Relaxed structures: Ir2BiO6

In Ir2BiO6, a fraction x of the Bi atoms was replaced by Y. Every composition used one cell of 18 atoms with 2 of these sites, and the atoms and the lattice relaxed.

Ir2BiO6 (P-31m), spin-polarized, not the ground state, relaxed in PBEsol:
{"group": "P-31m", "cell": {"a": 5.276, "c": 4.742}, "sites": [["Bi", "1a", 0, 0, 0], ["Ir", "2d", "1/3", "2/3", 0.5], ["O", "6k", 0, 0.369, 0.2791]]}

Ir2BiO6 (P-31m), spin-polarized, not the ground state, relaxed in HSE06:
{"group": "P-31m", "cell": {"a": 5.226, "c": 4.891}, "sites": [["Bi", "1a", 0, 0, 0], ["Ir", "2d", "1/3", "2/3", 0.5], ["O", "6k", 0, 0.3652, 0.2854]]}

Ir4YBiO12 (C2/m), spin-polarized, relaxed in PBEsol (doubtful):
{"group": "C2/m", "cell": {"a": 10.724, "b": 9.088, "c": 5.246, "beta": 119.25}, "sites": [["Bi", "2d", 0, 0.5, 0.5], ["Ir", "8j", 0.2485, 0.3332, 0.2479], ["O", "4i", 0.1333, 0.5, 0.2577], ["O", "4i", 0.1439, 0, 0.7913], ["O", "8j", 0.1327, 0.3108, 0.8188], ["O", "8j", 0.1432, 0.1754, 0.3219], ["Y", "2a", 0, 0, 0]]}

Ir4YBiO12 (C2/m), spin-polarized, relaxed in HISS (doubtful: the result may have an error that comes from the set-up or the analysis):
{"group": "C2/m", "cell": {"a": 10.857, "b": 9.15, "c": 5.109, "beta": 117.55}, "sites": [["Bi", "2d", 0, 0.5, 0.5], ["Ir", "8j", 0.2482, 0.1642, 0.749], ["O", "4i", 0.1395, 0.5, 0.0169], ["O", "4i", 0.1452, 0, 0.5047], ["O", "8j", 0.1388, 0.3173, 0.4577], ["O", "8j", 0.1463, 0.1724, 0.9705], ["Y", "2a", 0, 0, 0]]}

Ir2YO6 (P-31m), spin-polarized, relaxed in PBEsol:
{"group": "P-31m", "cell": {"a": 5.189, "c": 4.751}, "sites": [["Ir", "2d", "1/3", "2/3", 0.5], ["O", "6k", 0, 0.3583, 0.2772], ["Y", "1a", 0, 0, 0]]}

Ir2YO6 (P-31m), spin-polarized, relaxed in HSE06:
{"group": "P-31m", "cell": {"a": 5.176, "c": 4.797}, "sites": [["Ir", "2d", "1/3", "2/3", 0.5], ["O", "6k", 0, 0.3587, 0.2809], ["Y", "1a", 0, 0, 0]]}
